Tetragonal CeRhCd2In3 from first principles

The starting structure is that of CeRhIn5 (P4/mmm), with 2/5 of the In replaced by Cd in one ordered arrangement.

Method
PBEsol: plane-wave DFT (GPAW), gave the structure
PET-OMat-S: machine-learned potential, relaxed for itself
PBE: plane-wave DFT (VASP), at the PBEsol geometry

Computing times, on virtual CPUs of a shared server
Method | k-points | One run
PBEsol (GPAW) | 9×9×5 | 2.6 min on 8 CPUs
PET-OMat-S | n/a | under 1 s on 1 CPU
One run is the wall time to compute the 7-atom cell from scratch, at fixed geometry with those k-points, plus any analysis of its bands, orbitals and charges, which differs between methods.

The density of states is a broadened average over interpolated bands, and can be 20% or more from the value at the Fermi level itself. The orbitals' densities at the program's own Fermi level add up to more than the PBEsol density of states. Two such values in three are over 10% too low, and some by half. The spins were started parallel, and another order may lie lower.

Properties
Property | PBEsol | PET-OMat-S | PBE
Formation energy (eV/atom) | −0.347 | −0.354 | n/a
Spin moment per atom (μB) | 0.09 | n/a | 0.11
Volume per atom (Å³) | 22.48 | 23.92 | n/a
Bulk modulus (GPa) | n/a | 65 | n/a
Density of states at E_F (states/eV per atom) | 1.26 | n/a | 1.14

It has no band gap in PBEsol, and the states at the Fermi level are mainly Ce f.

Stability
At 0 K, PET-OMat-S finds no imaginary vibration in a supercell of 56 atoms.

Structure
The crystal is tetragonal, P-4m2 (No. 115), with a = 4.600 Å, c = 7.436 Å. Its sites are Rh 1d (0, 0, 1/2); Cd 2g (1/2, 0, 0.297); In 1b (1/2, 1/2, 0), 2g (0, 1/2, 0.310); Ce 1a (0, 0, 0).